Relaxed structures: Sr2IrZn

One point defect at a time was put into Sr2IrZn: Ir-on-Zn antisite; Ir vacancy; Sr interstitial. The perfect cell has 28 atoms. Its lattice was held, and the atoms relaxed.

Sr2IrZn (R3m), relaxed in PBEsol:
{"group": "R3m", "cell": {"a": 4.32, "c": 23.354}, "sites": [["Ir", "3a", 0, 0, 0.5838], ["Sr", "3a", 0, 0, 0.8341], ["Sr", "3a", 0, 0, 0.9999], ["Zn", "3a", 0, 0, 0.2503]]}

A neutral Ir-on-Zn antisite in Sr2IrZn (R3m), 28-atom cell, relaxed in r2SCAN:
{"group": "R3", "cell": {"a": 11.487, "c": 23.968}, "sites": [["Ir", "3a", 0, 0, 0.2498], ["Ir", "3a", 0, 0, 0.5841], ["Ir", "9b", 0.0468, 0.8106, 0.2505], ["Ir", "9b", 0.1412, 0.428, 0.5838], ["Sr", "3a", 0, 0, 0.8345], ["Sr", "3a", 0, 0, 0.999], ["Sr", "9b", 0.0502, 0.8123, 0.501], ["Sr", "9b", 0.0504, 0.8121, 0.6668], ["Sr", "9b", 0.1446, 0.4313, 0.8334], ["Sr", "9b", 0.1456, 0.4312, 0.0003], ["Zn", "9b", 0.0487, 0.8089, 0.9168], ["Zn", "9b", 0.1436, 0.4271, 0.2506]]}

A neutral Ir-on-Zn antisite in Sr2IrZn (R3m), 28-atom cell, relaxed in PBEsol:
{"group": "R3", "cell": {"a": 11.429, "c": 23.354}, "sites": [["Ir", "3a", 0, 0, 0.2497], ["Ir", "3a", 0, 0, 0.5841], ["Ir", "9b", 0.047, 0.8105, 0.2506], ["Ir", "9b", 0.1411, 0.4283, 0.5838], ["Sr", "3a", 0, 0, 0.8341], ["Sr", "3a", 0, 0, 0.9995], ["Sr", "9b", 0.0501, 0.8125, 0.5007], ["Sr", "9b", 0.0504, 0.8124, 0.6671], ["Sr", "9b", 0.1444, 0.4309, 0.833], ["Sr", "9b", 0.1454, 0.4309, 0.0008], ["Zn", "9b", 0.0479, 0.8084, 0.9168], ["Zn", "9b", 0.1435, 0.4272, 0.2506]]}

A neutral Ir vacancy in Sr2IrZn (R3m), 28-atom cell, relaxed in r2SCAN:
{"group": "R3", "cell": {"a": 11.487, "c": 23.968}, "sites": [["Ir", "9b", 0.0478, 0.8074, 0.9648], ["Ir", "9b", 0.1455, 0.4236, 0.2983], ["Sr", "3a", 0, 0, 0.5478], ["Sr", "3a", 0, 0, 0.7138], ["Sr", "9b", 0.0483, 0.7997, 0.2139], ["Sr", "9b", 0.0489, 0.8005, 0.3819], ["Sr", "9b", 0.1402, 0.4289, 0.5485], ["Sr", "9b", 0.1408, 0.4301, 0.7146], ["Zn", "3a", 0, 0, 0.9645], ["Zn", "9b", 0.0543, 0.8158, 0.6313], ["Zn", "9b", 0.1396, 0.4244, 0.9645]]}

A neutral Ir vacancy in Sr2IrZn (R3m), 28-atom cell, relaxed in PBEsol:
{"group": "R3", "cell": {"a": 11.429, "c": 23.354}, "sites": [["Ir", "9b", 0.0484, 0.8069, 0.679], ["Ir", "9b", 0.1455, 0.4218, 0.0126], ["Sr", "3a", 0, 0, 0.262], ["Sr", "3a", 0, 0, 0.4284], ["Sr", "9b", 0.0482, 0.7985, 0.9272], ["Sr", "9b", 0.0494, 0.7996, 0.0971], ["Sr", "9b", 0.1387, 0.4288, 0.2628], ["Sr", "9b", 0.1395, 0.43, 0.4288], ["Zn", "3a", 0, 0, 0.6787], ["Zn", "9b", 0.0554, 0.8169, 0.3456], ["Zn", "9b", 0.1442, 0.4299, 0.6788]]}

A neutral Sr interstitial in Sr2IrZn (R3m), 28-atom cell, relaxed in r2SCAN:
{"group": "R3", "cell": {"a": 11.487, "c": 23.968}, "sites": [["Ir", "3a", 0, 0, 0.269], ["Ir", "9b", 0.0462, 0.8094, 0.968], ["Ir", "9b", 0.1457, 0.4258, 0.2996], ["Sr", "3a", 0, 0, 0.1453], ["Sr", "3a", 0, 0, 0.5509], ["Sr", "3a", 0, 0, 0.7172], ["Sr", "9b", 0.0415, 0.8057, 0.3791], ["Sr", "9b", 0.054, 0.7766, 0.2163], ["Sr", "9b", 0.1159, 0.4108, 0.7122], ["Sr", "9b", 0.144, 0.4351, 0.5502], ["Zn", "3a", 0, 0, 0.9746], ["Zn", "9b", 0.0546, 0.8165, 0.6361], ["Zn", "9b", 0.1489, 0.4351, 0.9558]]}

A neutral Sr interstitial in Sr2IrZn (R3m), 28-atom cell, relaxed in PBEsol:
{"group": "R3", "cell": {"a": 11.429, "c": 23.354}, "sites": [["Ir", "3a", 0, 0, 0.9823], ["Ir", "9b", 0.0469, 0.8099, 0.6832], ["Ir", "9b", 0.1454, 0.4258, 0.0136], ["Sr", "3a", 0, 0, 0.265], ["Sr", "3a", 0, 0, 0.432], ["Sr", "3a", 0, 0, 0.8575], ["Sr", "9b", 0.0419, 0.8083, 0.0928], ["Sr", "9b", 0.0537, 0.7759, 0.9295], ["Sr", "9b", 0.1128, 0.4085, 0.4277], ["Sr", "9b", 0.1473, 0.4362, 0.2649], ["Zn", "3a", 0, 0, 0.6917], ["Zn", "9b", 0.0541, 0.8158, 0.3511], ["Zn", "9b", 0.1483, 0.4343, 0.6688]]}
